Relaxed structures: InAl3Sb4

In InAl3Sb4, one Sb atom in 16 (next to 4 Al) was replaced by Sn or Te. All runs used one cell of 32 atoms, in which the atoms and the lattice relaxed.

InAl3Sb4 (P-4m2), relaxed in r2SCAN:
{"group": "P-4m2", "cell": {"a": 4.433, "c": 12.535}, "sites": [["Al", "1c", 0.5, 0.5, 0.5], ["Al", "2e", 0, 0, 0.2571], ["In", "1b", 0.5, 0.5, 0], ["Sb", "2g", 0, 0.5, 0.3786], ["Sb", "2g", 0, 0.5, 0.8628]]}

InAl3Sb4 (P-4m2), relaxed in r2SCAN+rVV10:
{"group": "P-4m2", "cell": {"a": 4.418, "c": 12.487}, "sites": [["Al", "1c", 0.5, 0.5, 0.5], ["Al", "2e", 0, 0, 0.257], ["In", "1b", 0.5, 0.5, 0], ["Sb", "2g", 0, 0.5, 0.3785], ["Sb", "2g", 0, 0.5, 0.8629]]}

Sn substituting for Sb (next to 4 Al) in InAl3Sb4 (P-4m2), 1 in 16, relaxed in r2SCAN:
32
Lattice="0 8.8105 0 -8.8541 0 0 4.427 4.4052 12.6534" pbc="T T T"
In -6.624 2.203 0.016
In -2.23 2.203 0.016
Sb -6.633 4.425 1.738
Sb -2.221 4.425 1.738
Sb -6.633 8.79 1.738
Sb -2.221 8.79 1.738
Al 0 4.378 3.236
Al 0 8.838 3.236
Al -4.427 4.4 3.268
Al -4.427 8.816 3.268
Sb -4.427 2.203 4.812
Sn 0 2.203 4.806
Sb -4.427 6.608 4.797
Sb 0 6.608 4.783
Al -2.191 2.203 6.324
Al 2.191 2.203 6.324
Al -2.212 6.608 6.323
Al 2.212 6.608 6.323
Sb -2.231 4.409 7.87
Sb 2.231 4.409 7.87
Sb -2.231 8.806 7.87
Sb 2.231 8.806 7.87
Al -4.427 4.425 9.418
Al 0 4.419 9.374
Al -4.427 8.791 9.418
Al 0 8.797 9.374
Sb 0 6.608 10.917
Sb -4.427 11.013 10.917
Sb 0 11.013 10.869
Sb -4.427 6.608 10.964
In -2.192 11.013 12.62
In 2.192 11.013 12.62

Sn substituting for Sb (next to 4 Al) in InAl3Sb4 (P-4m2), 1 in 16, relaxed in PBEsol:
32
Lattice="0 8.7865 0 -8.8245 0 0 4.4122 4.3932 12.5737" pbc="T T T"
In -6.6 2.197 0.022
In -2.224 2.197 0.022
Sb -6.612 4.416 1.724
Sb -2.212 4.416 1.724
Sb -6.612 8.764 1.724
Sb -2.212 8.764 1.724
Al -4.412 4.387 3.244
Al 0 4.364 3.222
Al -4.412 8.793 3.244
Al 0 8.816 3.222
Sb 0 6.59 4.746
Sb -4.412 2.197 4.784
Sn 0 2.197 4.771
Sb -4.412 6.59 4.764
Al -2.18 2.197 6.281
Al 2.18 2.197 6.281
Al -2.203 6.59 6.281
Al 2.203 6.59 6.281
Sb -2.225 4.397 7.819
Sb 2.225 4.397 7.819
Sb -2.225 8.783 7.819
Sb 2.225 8.783 7.819
Al 0 4.41 9.313
Al 0 8.77 9.313
Al -4.412 4.415 9.363
Al -4.412 8.764 9.363
Sb 0 10.983 10.799
Sb -4.412 6.59 10.905
Sb 0 6.59 10.854
Sb -4.412 10.983 10.852
In -2.182 10.983 12.539
In 2.182 10.983 12.539

Sn substituting for Sb (next to 4 Al) in InAl3Sb4 (P-4m2), 1 in 16, relaxed in r2SCAN+rVV10:
32
Lattice="0 8.7745 0 -8.8207 0 0 4.4104 4.3873 12.6104" pbc="T T T"
In -6.598 2.194 0.018
In -2.223 2.194 0.018
Sb -6.607 4.408 1.73
Sb -2.214 4.408 1.73
Sb -6.607 8.753 1.73
Sb -2.214 8.753 1.73
Al 0 4.36 3.222
Al 0 8.802 3.222
Al -4.41 4.382 3.256
Al -4.41 8.78 3.256
Sb -4.41 2.194 4.796
Sn 0 2.194 4.789
Sb -4.41 6.581 4.78
Sb 0 6.581 4.765
Al -2.183 2.194 6.303
Al 2.183 2.194 6.303
Al -2.204 6.581 6.3
Al 2.204 6.581 6.3
Sb -2.223 4.392 7.844
Sb 2.223 4.392 7.844
Sb -2.223 8.77 7.844
Sb 2.223 8.77 7.844
Al 0 4.402 9.342
Al 0 8.76 9.342
Al -4.41 4.408 9.389
Al -4.41 8.754 9.389
Sb 0 10.968 10.832
Sb -4.41 6.581 10.932
Sb 0 6.581 10.882
Sb -4.41 10.968 10.882
In -2.183 10.968 12.575
In 2.183 10.968 12.575

Te substituting for Sb (next to 4 Al) in InAl3Sb4 (P-4m2), 1 in 16, relaxed in r2SCAN:
32
Lattice="0 8.956 0 -8.8686 0 0 4.4343 4.478 12.4932" pbc="T T T"
In -6.662 6.717 0.014
In -2.207 6.717 0.014
Sb -6.653 4.466 1.715
Sb -2.215 4.466 1.715
Sb -6.653 8.968 1.715
Sb -2.215 8.968 1.715
Al -4.434 4.489 3.213
Al 0 4.558 3.196
Al -4.434 8.945 3.213
Al 0 8.876 3.196
Sb -4.434 2.239 4.693
Te 0 2.239 4.726
Sb -4.434 6.717 4.721
Sb 0 6.717 4.763
Al -6.637 6.717 6.257
Al -2.232 6.717 6.257
Al -6.579 11.195 6.3
Al -2.289 11.195 6.3
Sb -2.205 4.483 7.756
Sb 2.205 4.483 7.756
Sb -2.205 8.951 7.756
Sb 2.205 8.951 7.756
Al -4.434 4.461 9.273
Al 0 4.471 9.297
Al -4.434 8.973 9.273
Al 0 8.963 9.297
Sb -4.434 6.717 10.731
Sb 0 6.717 10.767
Sb -4.434 11.195 10.767
Sb 0 11.195 10.783
In -2.233 6.717 12.478
In 2.233 6.717 12.478

Te substituting for Sb (next to 4 Al) in InAl3Sb4 (P-4m2), 1 in 16, relaxed in PBEsol:
32
Lattice="0 8.9364 0 -8.846 0 0 4.423 4.4682 12.4063" pbc="T T T"
In -6.649 6.702 0.02
In -2.197 6.702 0.02
Sb -6.635 4.452 1.696
Sb -2.211 4.452 1.696
Sb -6.635 8.953 1.696
Sb -2.211 8.953 1.696
Al -4.423 4.479 3.188
Al 0 4.543 3.173
Al -4.423 8.925 3.188
Al 0 8.862 3.173
Sb -4.423 2.234 4.656
Te 0 2.234 4.694
Sb -4.423 6.702 4.687
Sb 0 6.702 4.733
Al -6.619 6.702 6.215
Al -2.227 6.702 6.215
Al -6.564 11.17 6.255
Al -2.282 11.17 6.255
Sb -2.196 4.474 7.703
Sb 2.196 4.474 7.703
Sb -2.196 8.931 7.703
Sb 2.196 8.931 7.703
Al -4.423 4.448 9.205
Al 0 4.46 9.241
Al 0 8.944 9.241
Al -4.423 8.957 9.205
Sb -4.423 6.702 10.652
Sb 0 6.702 10.697
Sb -4.423 11.17 10.697
Sb 0 11.17 10.723
In -2.23 6.702 12.386
In 2.23 6.702 12.386

Te substituting for Sb (next to 4 Al) in InAl3Sb4 (P-4m2), 1 in 16, relaxed in r2SCAN+rVV10:
32
Lattice="0 8.9172 0 -8.8615 0 0 4.4308 4.4586 12.3889" pbc="T T T"
In -6.657 6.688 0.014
In -2.205 6.688 0.014
Sb -6.649 4.446 1.703
Sb -2.213 4.446 1.703
Sb -6.649 8.93 1.703
Sb -2.213 8.93 1.703
Al -4.431 4.471 3.184
Al 0 4.537 3.173
Al 0 8.839 3.173
Al -4.431 8.905 3.184
Sb -4.431 2.229 4.655
Te 0 2.229 4.688
Sb -4.431 6.688 4.683
Sb 0 6.688 4.727
Al -6.631 6.688 6.201
Al -2.231 6.688 6.201
Al -6.577 11.147 6.24
Al -2.284 11.147 6.24
Sb -2.202 4.463 7.692
Sb 2.202 4.463 7.692
Sb -2.202 8.912 7.692
Sb 2.202 8.912 7.692
Al -4.431 4.441 9.19
Al 0 4.452 9.218
Al -4.431 8.934 9.19
Al 0 8.924 9.218
Sb -4.431 6.688 10.642
Sb 0 6.688 10.683
Sb -4.431 11.147 10.681
Sb 0 11.147 10.698
In -2.233 6.688 12.372
In 2.233 6.688 12.372
